Relaxed structures: B6As

The amount of C in B6As was varied, by putting it in place of one B atom (next to 1 As and 5 B) in cells of 28 and 14 atoms. In each cell the atoms and the lattice relaxed.

C substituting for B (next to 1 As and 5 B) in B6As (R-3m), 4.17% C, relaxed in PBE (GPAW):
28
Lattice="-6.1281 -0.0061 -0.0068 3.0588 -5.3101 0.0068 3.0712 -1.7732 7.9821" pbc="T T T"
B -3.081 -3.729 0.336
B -4.754 -0.799 0.332
B -1.38 -0.784 0.336
As -3.079 -1.767 0.776
B -2.124 -4.771 1.43
B 0.001 -1.091 1.43
B 2.143 -4.781 1.483
B -0.951 -4.084 2.566
B 0.937 -4.085 2.575
B -0.008 -2.451 2.566
As -3.067 -1.773 3.233
B -0.008 -5.135 3.659
B -1.386 -2.744 3.656
B 1.374 -2.742 3.659
B -1.387 -4.337 4.313
B 1.371 -4.336 4.328
B -0.007 -1.947 4.313
As 3.059 -5.31 4.694
B -0.02 -4.631 5.414
B -0.959 -2.991 5.402
B 0.931 -2.983 5.414
B 0.01 -6 6.554
B -2.119 -2.321 6.556
B 2.132 -2.325 6.554
As 3.115 -5.342 7.19
B 1.396 -6.298 7.658
C 4.807 -6.319 7.664
B 3.082 -3.376 7.658

C substituting for B (next to 1 As and 5 B) in B6As (R-3m), 8.33% C, relaxed in PBE (GPAW):
14
Lattice="3.0518 1.768 4.0153 -3.0427 1.7567 4.0138 -0.0052 -3.5269 4.0153" pbc="T T T"
B -0.022 -1.076 1.442
B 0.921 0.557 1.442
B -0.923 0.533 1.488
B -0.029 -1.942 4.341
B 1.667 0.996 4.341
B -1.686 0.973 4.362
As -0.012 0.007 4.701
As 0.042 -0.025 7.254
B -1.664 -0.975 7.708
C 1.719 -0.993 7.698
B 0.012 1.928 7.708
B -0.931 -0.544 10.603
B 0.926 -0.535 10.621
B 0.006 1.078 10.603
